Relaxed structures: AlCu

In AlCu, one Cu atom in 18 was replaced by Li or Co. All runs used one cell of 36 atoms, in which the atoms and the lattice relaxed.

Li substituting for Cu in AlCu (P-6m2), 1 in 18, relaxed in PBEsol (VASP):
{"group": "P-6m2", "cell": {"a": 8.265, "c": 8.108}, "sites": [["Al", "6n", 0.1108, 0.5554, 0.2505], ["Al", "6n", 0.1121, 0.2242, 0.2537], ["Al", "6n", 0.4429, 0.2214, 0.2478], ["Cu", "1b", 0, 0, 0.5], ["Cu", "1c", "1/3", "2/3", 0], ["Cu", "1d", "1/3", "2/3", 0.5], ["Cu", "1e", "2/3", "1/3", 0], ["Cu", "1f", "2/3", "1/3", 0.5], ["Cu", "6l", 0.0031, 0.3351, 0], ["Cu", "6m", 0.3356, 0.0019, 0.5], ["Li", "1a", 0, 0, 0]]}

Co substituting for Cu in AlCu (P-6m2), 1 in 18, relaxed in r2SCAN (VASP):
{"group": "P-6m2", "cell": {"a": 8.259, "c": 8.015}, "sites": [["Al", "6n", 0.1094, 0.2187, 0.2409], ["Al", "6n", 0.1114, 0.5557, 0.2523], ["Al", "6n", 0.4443, 0.2222, 0.2515], ["Co", "1a", 0, 0, 0], ["Cu", "1b", 0, 0, 0.5], ["Cu", "1c", "1/3", "2/3", 0], ["Cu", "1d", "1/3", "2/3", 0.5], ["Cu", "1e", "2/3", "1/3", 0], ["Cu", "1f", "2/3", "1/3", 0.5], ["Cu", "6l", 0.3388, 0.0032, 0], ["Cu", "6m", 0.002, 0.3299, 0.5]]}

Co substituting for Cu in AlCu (P-6m2), 1 in 18, relaxed in PBEsol (VASP):
{"group": "P-6m2", "cell": {"a": 8.277, "c": 7.988}, "sites": [["Al", "6n", 0.1094, 0.2188, 0.2405], ["Al", "6n", 0.1113, 0.5557, 0.2525], ["Al", "6n", 0.4444, 0.2222, 0.2516], ["Co", "1a", 0, 0, 0], ["Cu", "1b", 0, 0, 0.5], ["Cu", "1c", "1/3", "2/3", 0], ["Cu", "1d", "1/3", "2/3", 0.5], ["Cu", "1e", "2/3", "1/3", 0], ["Cu", "1f", "2/3", "1/3", 0.5], ["Cu", "6l", 0.3393, 0.0034, 0], ["Cu", "6m", 0.0021, 0.329, 0.5]]}
